Relaxed structures: PtNi3Si2

Hydrostatic pressure was applied to PtNi3Si2. The atoms and the lattice relaxed at each pressure.

PtNi3Si2 (P-6m2), unstable to distortion according to a learned potential, relaxed in WC (GPAW):
{"group": "P-6m2", "cell": {"a": 4.005, "c": 5.145}, "sites": [["Ni", "1c", "1/3", "2/3", 0], ["Ni", "2g", 0, 0, 0.2371], ["Pt", "1f", "2/3", "1/3", 0.5], ["Si", "1d", "1/3", "2/3", 0.5], ["Si", "1e", "2/3", "1/3", 0]]}

PtNi3Si2 (P-6m2), unstable to distortion according to a learned potential, relaxed in SCAN (VASP):
{"group": "P-6m2", "cell": {"a": 3.974, "c": 5.096}, "sites": [["Ni", "1c", "1/3", "2/3", 0], ["Ni", "2g", 0, 0, 0.2381], ["Pt", "1f", "2/3", "1/3", 0.5], ["Si", "1d", "1/3", "2/3", 0.5], ["Si", "1e", "2/3", "1/3", 0]]}

PtNi3Si2 (P-6m2), unstable to distortion according to a learned potential, relaxed in TM (VASP):
{"group": "P-6m2", "cell": {"a": 3.996, "c": 5.09}, "sites": [["Ni", "1c", "1/3", "2/3", 0], ["Ni", "2g", 0, 0, 0.2386], ["Pt", "1f", "2/3", "1/3", 0.5], ["Si", "1d", "1/3", "2/3", 0.5], ["Si", "1e", "2/3", "1/3", 0]]}

PtNi3Si2 (P-6m2), at 1.5 GPa, relaxed in r2SCAN (VASP):
{"group": "P-6m2", "cell": {"a": 3.991, "c": 5.133}, "sites": [["Ni", "1c", "1/3", "2/3", 0], ["Ni", "2g", 0, 0, 0.2367], ["Pt", "1f", "2/3", "1/3", 0.5], ["Si", "1d", "1/3", "2/3", 0.5], ["Si", "1e", "2/3", "1/3", 0]]}

PtNi3Si2 (P-6m2), at 1.5 GPa, relaxed in PBEsol (VASP):
{"group": "P-6m2", "cell": {"a": 3.989, "c": 5.101}, "sites": [["Ni", "1c", "1/3", "2/3", 0], ["Ni", "2g", 0, 0, 0.2377], ["Pt", "1f", "2/3", "1/3", 0.5], ["Si", "1d", "1/3", "2/3", 0.5], ["Si", "1e", "2/3", "1/3", 0]]}

PtNi3Si2 (P-6m2), at 1.5 GPa, relaxed in WC (GPAW):
{"group": "P-6m2", "cell": {"a": 3.998, "c": 5.128}, "sites": [["Ni", "1c", "1/3", "2/3", 0], ["Ni", "2g", 0, 0, 0.2372], ["Pt", "1f", "2/3", "1/3", 0.5], ["Si", "1d", "1/3", "2/3", 0.5], ["Si", "1e", "2/3", "1/3", 0]]}

PtNi3Si2 (P-6m2), at 1.5 GPa, relaxed in SCAN (VASP):
{"group": "P-6m2", "cell": {"a": 3.968, "c": 5.079}, "sites": [["Ni", "1c", "1/3", "2/3", 0], ["Ni", "2g", 0, 0, 0.2384], ["Pt", "1f", "2/3", "1/3", 0.5], ["Si", "1d", "1/3", "2/3", 0.5], ["Si", "1e", "2/3", "1/3", 0]]}

PtNi3Si2 (P-6m2), at 1.5 GPa, relaxed in TM (VASP):
{"group": "P-6m2", "cell": {"a": 3.991, "c": 5.07}, "sites": [["Ni", "1c", "1/3", "2/3", 0], ["Ni", "2g", 0, 0, 0.2394], ["Pt", "1f", "2/3", "1/3", 0.5], ["Si", "1d", "1/3", "2/3", 0.5], ["Si", "1e", "2/3", "1/3", 0]]}

PtNi3Si2 (P-6m2), at 3 GPa, relaxed in r2SCAN (VASP):
{"group": "P-6m2", "cell": {"a": 3.985, "c": 5.117}, "sites": [["Ni", "1c", "1/3", "2/3", 0], ["Ni", "2g", 0, 0, 0.2369], ["Pt", "1f", "2/3", "1/3", 0.5], ["Si", "1d", "1/3", "2/3", 0.5], ["Si", "1e", "2/3", "1/3", 0]]}

PtNi3Si2 (P-6m2), at 3 GPa, relaxed in PBEsol (VASP):
{"group": "P-6m2", "cell": {"a": 3.982, "c": 5.086}, "sites": [["Ni", "1c", "1/3", "2/3", 0], ["Ni", "2g", 0, 0, 0.2378], ["Pt", "1f", "2/3", "1/3", 0.5], ["Si", "1d", "1/3", "2/3", 0.5], ["Si", "1e", "2/3", "1/3", 0]]}

PtNi3Si2 (P-6m2), at 3 GPa, relaxed in WC (GPAW):
{"group": "P-6m2", "cell": {"a": 3.991, "c": 5.112}, "sites": [["Ni", "1c", "1/3", "2/3", 0], ["Ni", "2g", 0, 0, 0.2374], ["Pt", "1f", "2/3", "1/3", 0.5], ["Si", "1d", "1/3", "2/3", 0.5], ["Si", "1e", "2/3", "1/3", 0]]}

PtNi3Si2 (P-6m2), at 3 GPa, relaxed in SCAN (VASP):
{"group": "P-6m2", "cell": {"a": 3.961, "c": 5.063}, "sites": [["Ni", "1c", "1/3", "2/3", 0], ["Ni", "2g", 0, 0, 0.2386], ["Pt", "1f", "2/3", "1/3", 0.5], ["Si", "1d", "1/3", "2/3", 0.5], ["Si", "1e", "2/3", "1/3", 0]]}

PtNi3Si2 (P-6m2), at 3 GPa, relaxed in TM (VASP):
{"group": "P-6m2", "cell": {"a": 3.983, "c": 5.059}, "sites": [["Ni", "1c", "1/3", "2/3", 0], ["Ni", "2g", 0, 0, 0.2394], ["Pt", "1f", "2/3", "1/3", 0.5], ["Si", "1d", "1/3", "2/3", 0.5], ["Si", "1e", "2/3", "1/3", 0]]}

PtNi3Si2 (P-6m2), at 4.5 GPa, relaxed in r2SCAN (VASP):
{"group": "P-6m2", "cell": {"a": 3.978, "c": 5.101}, "sites": [["Ni", "1c", "1/3", "2/3", 0], ["Ni", "2g", 0, 0, 0.237], ["Pt", "1f", "2/3", "1/3", 0.5], ["Si", "1d", "1/3", "2/3", 0.5], ["Si", "1e", "2/3", "1/3", 0]]}

PtNi3Si2 (P-6m2), at 4.5 GPa, relaxed in PBEsol (VASP):
{"group": "P-6m2", "cell": {"a": 3.975, "c": 5.071}, "sites": [["Ni", "1c", "1/3", "2/3", 0], ["Ni", "2g", 0, 0, 0.2379], ["Pt", "1f", "2/3", "1/3", 0.5], ["Si", "1d", "1/3", "2/3", 0.5], ["Si", "1e", "2/3", "1/3", 0]]}

PtNi3Si2 (P-6m2), at 4.5 GPa, relaxed in WC (GPAW):
{"group": "P-6m2", "cell": {"a": 3.984, "c": 5.096}, "sites": [["Ni", "1c", "1/3", "2/3", 0], ["Ni", "2g", 0, 0, 0.2375], ["Pt", "1f", "2/3", "1/3", 0.5], ["Si", "1d", "1/3", "2/3", 0.5], ["Si", "1e", "2/3", "1/3", 0]]}

PtNi3Si2 (P-6m2), at 4.5 GPa, relaxed in SCAN (VASP):
{"group": "P-6m2", "cell": {"a": 3.955, "c": 5.047}, "sites": [["Ni", "1c", "1/3", "2/3", 0], ["Ni", "2g", 0, 0, 0.2387], ["Pt", "1f", "2/3", "1/3", 0.5], ["Si", "1d", "1/3", "2/3", 0.5], ["Si", "1e", "2/3", "1/3", 0]]}

PtNi3Si2 (P-6m2), at 4.5 GPa, relaxed in TM (VASP):
{"group": "P-6m2", "cell": {"a": 3.977, "c": 5.046}, "sites": [["Ni", "1c", "1/3", "2/3", 0], ["Ni", "2g", 0, 0, 0.2393], ["Pt", "1f", "2/3", "1/3", 0.5], ["Si", "1d", "1/3", "2/3", 0.5], ["Si", "1e", "2/3", "1/3", 0]]}
